Relaxed structures: Cs5ClI4

In Cs5ClI4, a fraction x of the Cs atoms was replaced by K. Every composition used one cell of 10 atoms with 5 of these sites, and the atoms and the lattice relaxed.

Cs5ClI4 (Immm), relaxed in HSE06:
{"group": "Immm", "cell": {"a": 5.383, "b": 7.708, "c": 27.19}, "sites": [["Cl", "2d", 0, 0.5, 0], ["Cs", "2a", 0, 0, 0], ["Cs", "4i", 0, 0, 0.2027], ["Cs", "4i", 0, 0, 0.4116], ["I", "4j", 0, 0.5, 0.1941], ["I", "4j", 0, 0.5, 0.4005]]}

Cs4KClI4 (Immm), unstable to distortion according to a learned potential, relaxed in PBEsol:
{"group": "Immm", "cell": {"a": 5.112, "b": 7.541, "c": 26.293}, "sites": [["Cl", "2d", 0, 0.5, 0], ["Cs", "4i", 0, 0, 0.1981], ["Cs", "4i", 0, 0, 0.4132], ["I", "4j", 0, 0.5, 0.1957], ["I", "4j", 0, 0.5, 0.4101], ["K", "2a", 0, 0, 0]]}

Cs4KClI4 (Immm), unstable to distortion according to a learned potential, relaxed in r2SCAN:
{"group": "Immm", "cell": {"a": 5.2, "b": 7.677, "c": 26.768}, "sites": [["Cl", "2d", 0, 0.5, 0], ["Cs", "4i", 0, 0, 0.1978], ["Cs", "4i", 0, 0, 0.4135], ["I", "4j", 0, 0.5, 0.1957], ["I", "4j", 0, 0.5, 0.4108], ["K", "2a", 0, 0, 0]]}

Cs2K3ClI4 (Immm), relaxed in PBEsol:
{"group": "Immm", "cell": {"a": 4.987, "b": 7.306, "c": 25.169}, "sites": [["Cl", "2d", 0, 0.5, 0], ["Cs", "4i", 0, 0, 0.4081], ["I", "4j", 0, 0.5, 0.205], ["I", "4j", 0, 0.5, 0.4023], ["K", "2a", 0, 0, 0], ["K", "4i", 0, 0, 0.1999]]}

Cs2K3ClI4 (Immm), relaxed in r2SCAN:
{"group": "Immm", "cell": {"a": 5.063, "b": 7.419, "c": 25.521}, "sites": [["Cl", "2d", 0, 0.5, 0], ["Cs", "4i", 0, 0, 0.408], ["I", "4j", 0, 0.5, 0.2056], ["I", "4j", 0, 0.5, 0.4025], ["K", "2a", 0, 0, 0], ["K", "4i", 0, 0, 0.1997]]}

CsK4ClI4 (Immm), relaxed in PBEsol:
{"group": "Immm", "cell": {"a": 4.931, "b": 6.952, "c": 24.849}, "sites": [["Cl", "2d", 0, 0.5, 0], ["Cs", "2a", 0, 0, 0], ["I", "4j", 0, 0.5, 0.1924], ["I", "4j", 0, 0.5, 0.3898], ["K", "4i", 0, 0, 0.2081], ["K", "4i", 0, 0, 0.4099]]}

CsK4ClI4 (Immm), relaxed in r2SCAN:
{"group": "Immm", "cell": {"a": 5.002, "b": 7.047, "c": 25.166}, "sites": [["Cl", "2d", 0, 0.5, 0], ["Cs", "2a", 0, 0, 0], ["I", "4j", 0, 0.5, 0.1927], ["I", "4j", 0, 0.5, 0.3895], ["K", "4i", 0, 0, 0.208], ["K", "4i", 0, 0, 0.4096]]}

K5ClI4 (Immm), relaxed in HSE06:
{"group": "Immm", "cell": {"a": 4.907, "b": 7.034, "c": 24.815}, "sites": [["Cl", "2d", 0, 0.5, 0], ["I", "4j", 0, 0.5, 0.1943], ["I", "4j", 0, 0.5, 0.401], ["K", "2a", 0, 0, 0], ["K", "4i", 0, 0, 0.2027], ["K", "4i", 0, 0, 0.4125]]}
